Crystal record: K2La2V3O10 (I4/mmm)

K2La2V3O10 was derived from K2La2Ti3O10 (I4/mmm) by replacing Ti by V.

VASP relaxed the cell in PBE, with PBE PAW potentials (O, K_sv, V_sv, La), a 520 eV cutoff, Gaussian smearing of 0.1 eV. A copy was also relaxed with the machine-learned potential CHGNet 0.3.0.

Computing times, on virtual CPUs of a shared server
Method | k-points | One run
PBE (VASP) | 9×9×9 | 8.6 min on 16 CPUs
CHGNet 0.3.0 | n/a | under 1 s on 1 CPU
One run is the wall time to compute the 17-atom cell from scratch, at fixed geometry with those k-points, plus any analysis of its bands, orbitals and charges, which differs between methods.

PBE often misses the gap of magnetic compounds like this one. Bulk K2La2V3O10 was computed with parallel spins. At its relaxed geometry under PBE, one antiparallel start ends within 15 meV per magnetic atom, so the true order is left open.

The crystal is tetragonal (I4/mmm). Its primitive cell in extended XYZ format, in Å:
17
Lattice="-2.7455 0 -2.7455 2.7455 0 -2.7455 -2.7455 -14.5709 0" pbc="T T T"
O -2.745 -5.747 -2.745
O 0 -8.824 -2.745
O -1.373 -3.733 -1.373
O -1.373 -3.733 -4.118
O -1.373 -10.838 -4.118
O -1.373 -10.838 -1.373
O -2.745 -1.934 -2.745
O 1.373 0 -1.373
O -1.373 0 -1.373
O 0 -12.637 -2.745
K 0 -5.963 -2.745
K -2.745 -8.608 -2.745
V 0 -10.541 -2.745
V -2.745 -4.03 -2.745
V 0 0 0
La 0 -2.062 -2.745
La -2.745 -12.509 -2.745

Property | Method and value
Formation energy (eV/atom) | PBE gives −2.686
Spin moment per atom (μB) | PBE gives 0.14
Volume per atom (Å³) | PBE gives 12.92, CHGNet 0.3.0 gives 13.32
Bulk modulus (GPa) | CHGNet 0.3.0 gives 70

It has no band gap in PBE, and the states at the Fermi level are mainly V d.

At 0 K, CHGNet 0.3.0 finds it unstable, with imaginary vibration in a supercell of 68 atoms (down to 163i cm⁻¹).